Relaxed structures: SrHfO3

The crystal structure of SrHfO3 at 10 GPa was changed from R3m to Amm2 or P4mm. The composition was held, and the atoms and the lattice relaxed at 10 GPa within each structure's symmetry.

SrHfO3 (R3m), at 10 GPa, relaxed in PBEsol (GPAW):
{"group": "R3m", "cell": {"a": 5.72, "c": 7.006}, "sites": [["Hf", "3a", 0, 0, 0.5063], ["O", "9b", 0.0008, 0.5004, 0.0049], ["Sr", "3a", 0, 0, 0.0078]]}

SrHfO3 (Amm2), at 10 GPa, relaxed in PBEsol (GPAW):
{"group": "Amm2", "cell": {"a": 4.045, "b": 5.72, "c": 5.72}, "sites": [["Hf", "2b", 0.5, 0, 0.4958], ["O", "2a", 0, 0, 0.4964], ["O", "4e", 0.5, 0.2499, 0.7461], ["Sr", "2a", 0, 0, 0.9954]]}

SrHfO3 (P4mm), at 10 GPa, relaxed in PBEsol (GPAW):
{"group": "P4mm", "cell": {"a": 4.045, "c": 4.045}, "sites": [["Hf", "1a", 0, 0, 0.0719], ["O", "1a", 0, 0, 0.572], ["O", "2c", 0, 0.5, 0.0723], ["Sr", "1b", 0.5, 0.5, 0.5715]]}
